Relaxed structures: WFe3Si2

In WFe3Si2, a fraction x of the W atoms was replaced by Mo. Every composition used one cell of 12 atoms with 2 of these sites, and the atoms and the lattice relaxed.

WFe3Si2 (P4/mmm), relaxed in rev-vdW-DF2 (VASP):
{"group": "P4/mmm", "cell": {"a": 2.73, "c": 9.028}, "sites": [["Fe", "1d", 0.5, 0.5, 0.5], ["Fe", "2h", 0.5, 0.5, 0.1982], ["Si", "2g", 0, 0, 0.3442], ["W", "1a", 0, 0, 0]]}

WFe3Si2 (P4/mmm), relaxed in MS-B86bl (VASP):
{"group": "P4/mmm", "cell": {"a": 2.723, "c": 8.984}, "sites": [["Fe", "1d", 0.5, 0.5, 0.5], ["Fe", "2h", 0.5, 0.5, 0.1985], ["Si", "2g", 0, 0, 0.3448], ["W", "1a", 0, 0, 0]]}

WFe3Si2 (P4/mmm), relaxed in HSE03 (our DFT code):
{"group": "P4/mmm", "cell": {"a": 2.701, "c": 8.956}, "sites": [["Fe", "1d", 0.5, 0.5, 0.5], ["Fe", "2h", 0.5, 0.5, 0.2007], ["Si", "2g", 0, 0, 0.345], ["W", "1a", 0, 0, 0]]}

MoWFe6Si4 (I4/mmm), relaxed in PBEsol (our DFT code):
{"group": "I4/mmm", "cell": {"a": 3.836, "c": 17.923}, "sites": [["Fe", "4d", 0, 0.5, 0.25], ["Fe", "8g", 0, 0.5, 0.0991], ["Mo", "2a", 0, 0, 0], ["Si", "4e", 0, 0, 0.172], ["Si", "4e", 0, 0, 0.3277], ["W", "2b", 0, 0, 0.5]]}

MoWFe6Si4 (I4/mmm), relaxed in rev-vdW-DF2 (VASP):
{"group": "I4/mmm", "cell": {"a": 3.861, "c": 18.029}, "sites": [["Fe", "4d", 0, 0.5, 0.25], ["Fe", "8g", 0, 0.5, 0.0989], ["Mo", "2a", 0, 0, 0], ["Si", "4e", 0, 0, 0.1718], ["Si", "4e", 0, 0, 0.3279], ["W", "2b", 0, 0, 0.5]]}

MoWFe6Si4 (I4/mmm), relaxed in MS-B86bl (VASP):
{"group": "I4/mmm", "cell": {"a": 3.85, "c": 17.95}, "sites": [["Fe", "4d", 0, 0.5, 0.25], ["Fe", "8g", 0, 0.5, 0.0991], ["Mo", "2a", 0, 0, 0], ["Si", "4e", 0, 0, 0.1722], ["Si", "4e", 0, 0, 0.3276], ["W", "2b", 0, 0, 0.5]]}

MoWFe6Si4 (I4/mmm), relaxed in HSE03 (our DFT code):
{"group": "I4/mmm", "cell": {"a": 3.815, "c": 17.901}, "sites": [["Fe", "4d", 0, 0.5, 0.25], ["Fe", "8g", 0, 0.5, 0.1001], ["Mo", "2a", 0, 0, 0], ["Si", "4e", 0, 0, 0.1722], ["Si", "4e", 0, 0, 0.3274], ["W", "2b", 0, 0, 0.5]]}

MoWFe6Si4 (I4/mmm), relaxed in HSE06 (our DFT code):
{"group": "I4/mmm", "cell": {"a": 3.813, "c": 17.884}, "sites": [["Fe", "4d", 0, 0.5, 0.25], ["Fe", "8g", 0, 0.5, 0.1002], ["Mo", "2a", 0, 0, 0], ["Si", "4e", 0, 0, 0.1722], ["Si", "4e", 0, 0, 0.3274], ["W", "2b", 0, 0, 0.5]]}

MoFe3Si2 (P4/mmm), relaxed in PBEsol (our DFT code):
{"group": "P4/mmm", "cell": {"a": 2.711, "c": 8.953}, "sites": [["Fe", "1d", 0.5, 0.5, 0.5], ["Fe", "2h", 0.5, 0.5, 0.1978], ["Mo", "1a", 0, 0, 0], ["Si", "2g", 0, 0, 0.3441]]}

MoFe3Si2 (P4/mmm), relaxed in rev-vdW-DF2 (VASP):
{"group": "P4/mmm", "cell": {"a": 2.729, "c": 9.007}, "sites": [["Fe", "1d", 0.5, 0.5, 0.5], ["Fe", "2h", 0.5, 0.5, 0.1974], ["Mo", "1a", 0, 0, 0], ["Si", "2g", 0, 0, 0.3438]]}

MoFe3Si2 (P4/mmm), relaxed in MS-B86bl (VASP):
{"group": "P4/mmm", "cell": {"a": 2.721, "c": 8.972}, "sites": [["Fe", "1d", 0.5, 0.5, 0.5], ["Fe", "2h", 0.5, 0.5, 0.198], ["Mo", "1a", 0, 0, 0], ["Si", "2g", 0, 0, 0.3445]]}
